Monoclinic NiSeS from first principles

The starting structure is that of NiSe2 (Pa-3), with half of the Se replaced by S in one ordered arrangement.

Method
Structure relaxed by PBEsol in the program GPAW. Relaxed separately: the machine-learned potential PET-OMat-S.

Computing times, on virtual CPUs of a shared server
Method | k-points | One run
PBEsol (GPAW) | 5×5×5 | 3.1 min on 8 CPUs
PET-OMat-S | n/a | under 1 s on 1 CPU
One run is the wall time to compute the 12-atom cell from scratch, at fixed geometry with those k-points, plus any analysis of its bands, orbitals and charges, which differs between methods.

The density of states is a broadened average over interpolated bands, and can be 20% or more from the value at the Fermi level itself. The properties listed below are for a state with no moment on Ni. The formation energy's elemental references include the S8 molecule.

Structure
The crystal is monoclinic (P21/c). Its primitive cell in fractional coordinates:
a, b, c = 5.736, 5.66, 5.714 Å; α, β, γ = 90°, 89.66°, 90°
S 0.1064 0.6111 0.8931
S 0.8936 0.1111 0.6069
S 0.8936 0.3889 0.1069
S 0.1064 0.8889 0.3931
Ni 0 0 0
Ni 0.5 0 0.5
Ni 0.5 0.5 0
Ni 0 0.5 0.5
Se 0.3777 0.3788 0.3765
Se 0.6223 0.8788 0.1235
Se 0.6223 0.6212 0.6235
Se 0.3777 0.1212 0.8765

Stability
At 0 K, PET-OMat-S finds no imaginary vibration at the zone centre.

Properties
Property | PBEsol | PET-OMat-S
Formation energy (eV/atom) | −0.307 | −0.214
Volume per atom (Å³) | 15.46 | 16.30
Bulk modulus (GPa) | n/a | 87
Density of states within 0.4 eV of E_F (states/eV per atom) | 0.68 | n/a

It has no band gap in PBEsol, and the states at the Fermi level are mainly Ni d.